Crystal record: CaZrTi2O7 (C2)

The starting structure is a calculated one from the Open Quantum Materials Database.

The geometry is from HSE06 (VASP, 520 eV cutoff) under symmetry constraints. Values from r2SCAN (VASP), the machine-learned potential MACE-MPA-0+D3(BJ) and r2SCAN-L (VASP) follow a separate relaxation.

Computing times, on virtual CPUs of a shared Intel Xeon server
Method | k-points | One run
HSE06 (VASP) | 3×3×3 | 5.7 min on 16 CPUs
r2SCAN (VASP) | 5×5×5 | 4.6 min on 2 CPUs
r2SCAN-L (VASP) | 5×5×5 | 2.7 min on 2 CPUs
revTPSS (VASP) | 5×5×5 | 3.1 min on 4 CPUs
B1WC (VASP) | 3×3×3 | 3.2 min on 16 CPUs
HSE06+BSE (VASP) | 4×4×4 | 12 min on 16 CPUs
MACE-MPA-0+D3(BJ) | n/a | under 1 s on 1 CPU
One run is the wall time to compute the 11-atom cell from scratch, at fixed geometry with those k-points, plus any analysis of its bands, orbitals and charges, which differs between methods. Semilocal runs correct the energies, forces and stresses of HSE06 (VASP) for a coarse k-mesh, and a single run's time leaves them out. The time of a method with +BSE in its name includes its semilocal bands and screening, but not the run whose gap it borrows.

r2SCAN-L is an orbital-free form of r2SCAN, which takes the density's Laplacian in place of the kinetic energy density. r2SCAN-L typically makes a semiconductor's gap 0.8 eV too narrow. The HSE06 k-mesh is coarse, which can put its gap about 0.05 eV off.

The crystal is monoclinic (C2). Its primitive cell in fractional coordinates:
a, b, c = 5.659, 5.659, 5.157 Å; α, β, γ = 96.43°, 96.43°, 107.64°
O 0.7372 0.2628 0.5
O 0.292 0.8678 0.2752
O 0.1322 0.708 0.7248
O 0.7396 0.665 0.2134
O 0.335 0.2604 0.7866
O 0.6126 0.8798 0.8048
O 0.1202 0.3874 0.1952
Ca 0.0111 0.9889 0
Ti 0.9518 0.535 0.4024
Ti 0.465 0.0482 0.5976
Zr 0.3915 0.6085 0

Ca has 6 O at 2.23 to 2.46 Å; Zr has 6 O at 2.06 to 2.17 Å; Ti has 4 O at 1.81 to 1.85 Å.

Property | HSE06 | r2SCAN | MACE-MPA-0+D3(BJ) | r2SCAN-L
Band gap (eV) | 5.46 | 4.15 | n/a | 3.79
Formation energy (eV/atom) | −3.376 | −3.487 | −3.352 | −3.371
Volume per atom (Å³) | 14.05 | 14.13 | 14.30 | 14.10
Bulk modulus (GPa) | n/a | n/a | 119 | n/a
Harmonic-mean electron mass (m_e) | 2.264 | 2.711 | n/a | 2.856
Harmonic-mean hole mass (m_e) | 2.10 | 2.18 | n/a | 2.29

In HSE06 the gap is indirect. Excitons were added by the Bethe-Salpeter equation (HSE06+BSE, in VASP), on PBEsol bands moved rigidly to the gap of HSE06. In tests, such excitons' binding energies lay up to 35% above those of published calculations. The ions are held still. In a polar crystal their screening weakens the real binding, at times severalfold if it is well under 1 eV. The equation's k-mesh and limited bands can put its refractive index 5% off, or 10% near the absorption edge. HSE06's gap is often 1 to 3 eV too narrow in a wide-gap crystal, and about 1 eV in a thin film, which puts the excitons too low by as much, and an index up to 15% too high. In HSE06+BSE, the lowest direct exciton's binding energy is 1.09 eV, the lowest bright exciton's energy is 4.51 eV and the mean refractive index at 589 nm is 2.16. The binding energy counts from the smallest direct gap, and that exciton is dark or weak.

At 0 K, MACE-MPA-0+D3(BJ) finds no imaginary vibration in a supercell of 22 atoms.